Computed properties of Cs2H6SnO6 (R-3)

Cs2H6SnO6 was modelled from K2H6SnO6 (R-3) by replacing K by Cs.

Method
The geometry is from PBE (VASP, 520 eV cutoff) under symmetry constraints. Single-point runs followed with the hybrid PBE0@PBE (GPAW).

Computing times, on virtual CPUs of a shared server
Method | k-points | One run
PBE (VASP) | 5×5×5 | not given
PBE0@PBE (GPAW) | 3×3×3 | 2 min on 4 CPUs
One run is the wall time to compute the 15-atom cell from scratch, at fixed geometry with those k-points, plus any analysis of its bands, orbitals and charges, which differs between methods.

Structure
The crystal is trigonal (R-3). Its primitive cell in extended XYZ format, in Å:
15
Lattice="3.7153 2.145 4.2704 -3.7153 2.145 4.2704 0 -4.29 4.2704" pbc="T T T"
H 1.812 1.66 5.976
H 0.532 -2.4 5.976
H -2.344 0.74 5.976
H -1.812 -1.66 6.836
H -0.532 2.4 6.836
H 2.344 -0.74 6.836
O 2.397 1.033 5.495
O -0.304 -2.592 5.495
O -2.093 1.56 5.495
O -2.397 -1.033 7.316
O 0.304 2.592 7.316
O 2.093 -1.56 7.316
Cs 0 0 3.964
Cs 0 0 8.848
Sn 0 0 0

Sn has 6 O at 2.12 Å.

Properties
Property | Method and value
Band gap (eV) | PBE gives 3.51, PBE0@PBE gives 6.03
Formation energy (eV/atom) | PBE gives −1.321
Volume per atom (Å³) | PBE gives 13.61
Mean static permittivity | PBE gives 7.0
Bulk modulus (GPa) | PBE gives 20
Harmonic-mean electron mass (m_e) | PBE gives 0.435
Long-wavelength refractive index | PBE gives 1.66
Shear modulus (GPa) | PBE gives 5

In PBE the gap is indirect; the valence edge is mainly O p; the conduction edge is mainly Sn s, O s and O p. Local-orbital LDA in the program CP2K disagrees on the volume per atom, giving 11.51 Å³.

Stability
At 0 K, PBE finds no imaginary vibration at the zone centre.